Relaxed structures: PtSn

In PtSn, one Pt atom in 16 was replaced by Ni, Ga or Au. All runs used one cell of 32 atoms, in which the atoms and the lattice relaxed.

PtSn (P63/mmc), relaxed in rSCAN (VASP):
{"group": "P6_3/mmc", "cell": {"a": 4.132, "c": 5.477}, "sites": [["Pt", "2a", 0, 0, 0], ["Sn", "2d", "1/3", "2/3", 0.75]]}

Ni substituting for Pt in PtSn (P63/mmc), 1 in 16, relaxed in PBEsol (VASP):
{"group": "P-3m1", "cell": {"a": 8.229, "c": 10.834}, "sites": [["Ni", "1a", 0, 0, 0], ["Pt", "1b", 0, 0, 0.5], ["Pt", "2c", 0, 0, 0.2438], ["Pt", "3e", 0, 0.5, 0], ["Pt", "3f", 0, 0.5, 0.5], ["Pt", "6i", 0.0025, 0.5013, 0.7505], ["Sn", "2d", "1/3", "2/3", 0.1267], ["Sn", "2d", "1/3", "2/3", 0.6257], ["Sn", "6i", 0.1636, 0.3273, 0.8799], ["Sn", "6i", 0.166, 0.3319, 0.3738]]}

Ni substituting for Pt in PtSn (P63/mmc), 1 in 16, relaxed in PBE (CP2K):
{"group": "P-3m1", "cell": {"a": 8.422, "c": 11.015}, "sites": [["Ni", "1a", 0, 0, 0], ["Pt", "1b", 0, 0, 0.5], ["Pt", "2c", 0, 0, 0.2432], ["Pt", "3e", 0, 0.5, 0], ["Pt", "3f", 0, 0.5, 0.5], ["Pt", "6i", 0.0021, 0.5011, 0.7504], ["Sn", "2d", "1/3", "2/3", 0.1264], ["Sn", "2d", "1/3", "2/3", 0.6259], ["Sn", "6i", 0.164, 0.3281, 0.8793], ["Sn", "6i", 0.1659, 0.3318, 0.374]]}

Ga substituting for Pt in PtSn (P63/mmc), 1 in 16, relaxed in PBEsol (VASP):
{"group": "P-3m1", "cell": {"a": 8.316, "c": 10.79}, "sites": [["Ga", "1a", 0, 0, 0], ["Pt", "1b", 0, 0, 0.5], ["Pt", "2c", 0, 0, 0.2336], ["Pt", "3e", 0, 0.5, 0], ["Pt", "3f", 0, 0.5, 0.5], ["Pt", "6i", 0.0016, 0.5008, 0.2518], ["Sn", "2d", "1/3", "2/3", 0.1267], ["Sn", "2d", "1/3", "2/3", 0.6218], ["Sn", "6i", 0.1644, 0.3287, 0.3744], ["Sn", "6i", 0.174, 0.348, 0.8714]]}

Ga substituting for Pt in PtSn (P63/mmc), 1 in 16, relaxed in PBE (CP2K):
{"group": "P-3m1", "cell": {"a": 8.512, "c": 10.979}, "sites": [["Ga", "1a", 0, 0, 0], ["Pt", "1b", 0, 0, 0.5], ["Pt", "2c", 0, 0, 0.2328], ["Pt", "3e", 0, 0.5, 0], ["Pt", "3f", 0, 0.5, 0.5], ["Pt", "6i", 0.0011, 0.5006, 0.2521], ["Sn", "2d", "1/3", "2/3", 0.1273], ["Sn", "2d", "1/3", "2/3", 0.6208], ["Sn", "6i", 0.1642, 0.3284, 0.3743], ["Sn", "6i", 0.1744, 0.3488, 0.8711]]}

Au substituting for Pt in PtSn (P63/mmc), 1 in 16, relaxed in PBEsol (VASP):
{"group": "P-3m1", "cell": {"a": 8.285, "c": 10.865}, "sites": [["Au", "1a", 0, 0, 0], ["Pt", "1b", 0, 0, 0.5], ["Pt", "2c", 0, 0, 0.248], ["Pt", "3e", 0, 0.5, 0], ["Pt", "3f", 0, 0.5, 0.5], ["Pt", "6i", 0.002, 0.501, 0.251], ["Sn", "2d", "1/3", "2/3", 0.1248], ["Sn", "2d", "1/3", "2/3", 0.624], ["Sn", "6i", 0.1661, 0.3322, 0.3756], ["Sn", "6i", 0.1706, 0.3411, 0.8711]]}

Au substituting for Pt in PtSn (P63/mmc), 1 in 16, relaxed in rSCAN (VASP):
{"group": "P-3m1", "cell": {"a": 8.295, "c": 10.948}, "sites": [["Au", "1a", 0, 0, 0], ["Pt", "1b", 0, 0, 0.5], ["Pt", "2c", 0, 0, 0.2478], ["Pt", "3e", 0, 0.5, 0], ["Pt", "3f", 0, 0.5, 0.5], ["Pt", "6i", 0.0019, 0.5009, 0.251], ["Sn", "2d", "1/3", "2/3", 0.125], ["Sn", "2d", "1/3", "2/3", 0.6238], ["Sn", "6i", 0.166, 0.3321, 0.3757], ["Sn", "6i", 0.1708, 0.3416, 0.8708]]}

Au substituting for Pt in PtSn (P63/mmc), 1 in 16, relaxed in PBE (CP2K):
{"group": "P-3m1", "cell": {"a": 8.479, "c": 11.047}, "sites": [["Au", "1a", 0, 0, 0], ["Pt", "1b", 0, 0, 0.5], ["Pt", "2c", 0, 0, 0.2479], ["Pt", "3e", 0, 0.5, 0], ["Pt", "3f", 0, 0.5, 0.5], ["Pt", "6i", 0.0018, 0.5009, 0.251], ["Sn", "2d", "1/3", "2/3", 0.1252], ["Sn", "2d", "1/3", "2/3", 0.6236], ["Sn", "6i", 0.1661, 0.3323, 0.3756], ["Sn", "6i", 0.1708, 0.3417, 0.8711]]}
